Monoclinic Rb7KH2Cl2Br4 from first principles

Rb7KH2Cl2Br4 was modelled from Cs4HClBr2 (P2/m) by replacing Cs by K, then replacing 87.5% of the K by Rb in an ordered pattern.

How was it computed?
HSE06: hybrid DFT (VASP), gave the structure
r2SCAN: meta-GGA DFT (VASP), relaxed for itself
PET-OMat-S: machine-learned potential, relaxed for itself
PBEsol: plane-wave DFT (GPAW), relaxed for itself

Computing times, on virtual CPUs of a shared AMD EPYC server
Method | k-points | One run
HSE06 (VASP) | 2×2×2 | not given
PBEsol (GPAW) | 4×4×4 | 4.1 min on 6 CPUs
r2SCAN (VASP) | 4×4×4 | not given
PET-OMat-S | n/a | under 1 s on 1 CPU
One run is the wall time to compute the 16-atom cell from scratch, at fixed geometry with those k-points, plus any analysis of its bands, orbitals and charges, which differs between methods. Semilocal runs correct the energies, forces and stresses of HSE06 (VASP) for a coarse k-mesh, and a single run's time leaves them out.

The formation energy's elemental references include the Br2 molecule. The HSE06 k-mesh is coarse, which can put its gap about 0.05 eV off.

Where are the atoms?
Monoclinic, Cm (No. 8), with a = 16.281 Å, b = 9.456 Å, c = 9.471 Å, β = 125.3°
H 4b (0.2502, 0.248, 0.999)
Cl 2a (0.4951, 0, 0.996), 2a (0, 0, 0.000)
Br 2a (0.0048, 0, 0.505), 2a (1/2, 0, 0.500), 4b (0.2500, 0.247, 0.503)
Rb 4b (0.0118, 1/4, 0.770), 4b (0.4878, 0.250, 0.230), 2a (0.7465, 0, 0.234), 2a (0.2462, 0, 0.226), 2a (0.7538, 0, 0.772)
K 2a (0.2538, 0, 0.763)

K has 3 Br at 3.31 to 3.36, 1 Cl at 3.21 and 2 H at 3.27 Å.

What does the calculation predict?
Property | HSE06 | r2SCAN | PET-OMat-S | PBEsol
Band gap (eV) | 4.53 | 4.05 | n/a | 3.51
Formation energy (eV/atom) | −1.506 | −1.642 | −1.484 | −1.463
Volume per atom (Å³) | 37.19 | 36.52 | 37.85 | 35.18
Bulk modulus (GPa) | n/a | n/a | 12 | n/a

In HSE06 the valence edge is mainly H s.

What is known of its stability?
At 0 K, PET-OMat-S finds no imaginary vibration at the zone centre.